Relaxed structures: LiIn

One point defect at a time was put into LiIn: Li vacancy; Li-on-In antisite; N interstitial. The perfect cell has 32 atoms. Its lattice was held, and the atoms relaxed.

A neutral Li vacancy in LiIn (Pm-3m), 32-atom cell, relaxed in PBEsol (VASP):
{"group": "Fm-3m", "cell": {"a": 13.36}, "sites": [["In", "32f", 0.1191, 0.1191, 0.1191], ["In", "32f", 0.1244, 0.1244, 0.3756], ["Li", "4b", 0, 0, 0.5], ["Li", "8c", 0.25, 0.25, 0.25], ["Li", "24d", 0, 0.25, 0.25], ["Li", "24e", 0, 0, 0.2533]]}

A neutral Li-on-In antisite in LiIn (Pm-3m), 32-atom cell, relaxed in PBEsol (VASP):
{"group": "Fm-3m", "cell": {"a": 13.36}, "sites": [["In", "4b", 0, 0, 0.5], ["In", "8c", 0.25, 0.25, 0.25], ["In", "24d", 0, 0.25, 0.25], ["In", "24e", 0, 0, 0.2471], ["Li", "4a", 0, 0, 0], ["Li", "32f", 0.1239, 0.1239, 0.3761], ["Li", "32f", 0.125, 0.125, 0.125]]}

A neutral N interstitial in LiIn (Pm-3m), 32-atom cell, relaxed in PBEsol (VASP):
{"group": "Fmm2", "cell": {"a": 13.36, "b": 13.36, "c": 13.36}, "sites": [["In", "8c", 0, 0.1237, 0.2518], ["In", "8c", 0, 0.1246, 0.0038], ["In", "8c", 0, 0.1247, 0.5], ["In", "8c", 0, 0.1567, 0.7518], ["In", "16e", 0.2481, 0.1248, 0.252], ["In", "16e", 0.25, 0.1138, 0.5018], ["Li", "8d", 0.106, 0, 0.8579], ["Li", "8d", 0.1061, 0, 0.6458], ["Li", "8d", 0.122, 0, 0.374], ["Li", "8d", 0.1223, 0, 0.1298], ["Li", "16e", 0.1323, 0.2478, 0.3843], ["Li", "16e", 0.1324, 0.2477, 0.1195], ["N", "4a", 0, 0, 0.7518]]}
